Relaxed structures: MgZnO2

Hydrostatic pressure was applied to MgZnO2. The atoms and the lattice relaxed at each pressure.

MgZnO2 (I41/amd), relaxed in PBEsol+U (VASP):
{"group": "I4_1/amd", "origin": 2, "cell": {"a": 4.168, "c": 8.284}, "sites": [["Mg", "4b", 0, 0.25, 0.375], ["O", "8e", 0, 0.25, 0.1229], ["Zn", "4a", 0, 0.25, 0.875]]}

MgZnO2 (I41/amd), relaxed in vdW-DF3-opt1 (Quantum ESPRESSO):
{"group": "I4_1/amd", "origin": 2, "cell": {"a": 4.236, "c": 8.526}, "sites": [["Mg", "4b", 0, 0.25, 0.375], ["O", "8e", 0, 0.25, 0.1294], ["Zn", "4a", 0, 0.25, 0.875]]}

MgZnO2 (I41/amd), relaxed in LDA (SIESTA):
{"group": "I4_1/amd", "origin": 2, "cell": {"a": 4.199, "c": 8.397}, "sites": [["Mg", "4b", 0, 0.25, 0.375], ["O", "8e", 0, 0.25, 0.1277], ["Zn", "4a", 0, 0.25, 0.875]]}

MgZnO2 (I41/amd), at 2.5 GPa, relaxed in r2SCAN (VASP):
{"group": "I4_1/amd", "origin": 2, "cell": {"a": 4.209, "c": 8.475}, "sites": [["Mg", "4b", 0, 0.25, 0.375], ["O", "8e", 0, 0.25, 0.1297], ["Zn", "4a", 0, 0.25, 0.875]]}

MgZnO2 (I41/amd), at 2.5 GPa, relaxed in PBEsol (Quantum ESPRESSO):
{"group": "I4_1/amd", "origin": 2, "cell": {"a": 4.215, "c": 8.468}, "sites": [["Mg", "4b", 0, 0.25, 0.375], ["O", "8e", 0, 0.25, 0.1287], ["Zn", "4a", 0, 0.25, 0.875]]}

MgZnO2 (I41/amd), at 2.5 GPa, relaxed in PBEsol+U (VASP):
{"group": "I4_1/amd", "origin": 2, "cell": {"a": 4.149, "c": 8.249}, "sites": [["Mg", "4b", 0, 0.25, 0.375], ["O", "8e", 0, 0.25, 0.123], ["Zn", "4a", 0, 0.25, 0.875]]}

MgZnO2 (I41/amd), at 2.5 GPa, relaxed in vdW-DF3-opt1 (Quantum ESPRESSO):
{"group": "I4_1/amd", "origin": 2, "cell": {"a": 4.217, "c": 8.484}, "sites": [["Mg", "4b", 0, 0.25, 0.375], ["O", "8e", 0, 0.25, 0.1294], ["Zn", "4a", 0, 0.25, 0.875]]}

MgZnO2 (I41/amd), at 2.5 GPa, relaxed in LDA (SIESTA):
{"group": "I4_1/amd", "origin": 2, "cell": {"a": 4.181, "c": 8.362}, "sites": [["Mg", "4b", 0, 0.25, 0.375], ["O", "8e", 0, 0.25, 0.1279], ["Zn", "4a", 0, 0.25, 0.875]]}

MgZnO2 (I41/amd), at 5 GPa, relaxed in r2SCAN (VASP):
{"group": "I4_1/amd", "origin": 2, "cell": {"a": 4.192, "c": 8.437}, "sites": [["Mg", "4b", 0, 0.25, 0.375], ["O", "8e", 0, 0.25, 0.1298], ["Zn", "4a", 0, 0.25, 0.875]]}

MgZnO2 (I41/amd), at 5 GPa, relaxed in PBEsol (Quantum ESPRESSO):
{"group": "I4_1/amd", "origin": 2, "cell": {"a": 4.197, "c": 8.43}, "sites": [["Mg", "4b", 0, 0.25, 0.375], ["O", "8e", 0, 0.25, 0.1288], ["Zn", "4a", 0, 0.25, 0.875]]}

MgZnO2 (I41/amd), at 5 GPa, relaxed in PBEsol+U (VASP):
{"group": "I4_1/amd", "origin": 2, "cell": {"a": 4.13, "c": 8.216}, "sites": [["Mg", "4b", 0, 0.25, 0.375], ["O", "8e", 0, 0.25, 0.1231], ["Zn", "4a", 0, 0.25, 0.875]]}

MgZnO2 (I41/amd), at 5 GPa, relaxed in vdW-DF3-opt1 (Quantum ESPRESSO):
{"group": "I4_1/amd", "origin": 2, "cell": {"a": 4.199, "c": 8.446}, "sites": [["Mg", "4b", 0, 0.25, 0.375], ["O", "8e", 0, 0.25, 0.1295], ["Zn", "4a", 0, 0.25, 0.875]]}

MgZnO2 (I41/amd), at 5 GPa, relaxed in LDA (SIESTA):
{"group": "I4_1/amd", "origin": 2, "cell": {"a": 4.164, "c": 8.33}, "sites": [["Mg", "4b", 0, 0.25, 0.375], ["O", "8e", 0, 0.25, 0.128], ["Zn", "4a", 0, 0.25, 0.875]]}

MgZnO2 (I41/amd), at 7.5 GPa, relaxed in r2SCAN (VASP):
{"group": "I4_1/amd", "origin": 2, "cell": {"a": 4.176, "c": 8.402}, "sites": [["Mg", "4b", 0, 0.25, 0.375], ["O", "8e", 0, 0.25, 0.1299], ["Zn", "4a", 0, 0.25, 0.875]]}

MgZnO2 (I41/amd), at 7.5 GPa, relaxed in PBEsol (Quantum ESPRESSO):
{"group": "I4_1/amd", "origin": 2, "cell": {"a": 4.179, "c": 8.395}, "sites": [["Mg", "4b", 0, 0.25, 0.375], ["O", "8e", 0, 0.25, 0.1289], ["Zn", "4a", 0, 0.25, 0.875]]}

MgZnO2 (I41/amd), at 7.5 GPa, relaxed in PBEsol+U (VASP):
{"group": "I4_1/amd", "origin": 2, "cell": {"a": 4.113, "c": 8.184}, "sites": [["Mg", "4b", 0, 0.25, 0.375], ["O", "8e", 0, 0.25, 0.1232], ["Zn", "4a", 0, 0.25, 0.875]]}

MgZnO2 (I41/amd), at 7.5 GPa, relaxed in vdW-DF3-opt1 (Quantum ESPRESSO):
{"group": "I4_1/amd", "origin": 2, "cell": {"a": 4.181, "c": 8.41}, "sites": [["Mg", "4b", 0, 0.25, 0.375], ["O", "8e", 0, 0.25, 0.1296], ["Zn", "4a", 0, 0.25, 0.875]]}

MgZnO2 (I41/amd), at 7.5 GPa, relaxed in LDA (SIESTA):
{"group": "I4_1/amd", "origin": 2, "cell": {"a": 4.148, "c": 8.299}, "sites": [["Mg", "4b", 0, 0.25, 0.375], ["O", "8e", 0, 0.25, 0.1282], ["Zn", "4a", 0, 0.25, 0.875]]}
